Relaxed structures: RbO3Cl

In RbO3Cl, every Cl atom was replaced by F or I. Each began in the structure of RbO3Cl, and the atoms and the lattice relaxed within its symmetry.

RbO3Cl (R3m), relaxed in r2SCAN (VASP):
{"group": "R3m", "cell": {"a": 6.066, "c": 8.059}, "sites": [["Cl", "3a", 0, 0, 0.4891], ["O", "9b", 0.2019, 0.4039, 0.2266], ["Rb", "3a", 0, 0, 0.955]]}

RbO3Cl (R3m), relaxed in revPBE+D3(BJ) (SIESTA):
{"group": "R3m", "cell": {"a": 6.113, "c": 8.302}, "sites": [["Cl", "3a", 0, 0, 0.4899], ["O", "9b", 0.1982, 0.3964, 0.2265], ["Rb", "3a", 0, 0, 0.9545]]}

RbO3F (R3m), unstable to distortion according to a learned potential, relaxed in revPBE+D3(BJ) (SIESTA):
{"group": "R3m", "cell": {"a": 5.562, "c": 11.552}, "sites": [["F", "3a", 0, 0, 0.5585], ["O", "9b", 0.0902, 0.1805, 0.2595], ["Rb", "3a", 0, 0, 0.7871]]}

RbO3I (R3m), relaxed in revPBE+D3(BJ) (SIESTA):
{"group": "R3m", "cell": {"a": 6.432, "c": 8.127}, "sites": [["I", "3a", 0, 0, 0.4644], ["O", "9b", 0.181, 0.362, 0.237], ["Rb", "3a", 0, 0, 0.9484]]}
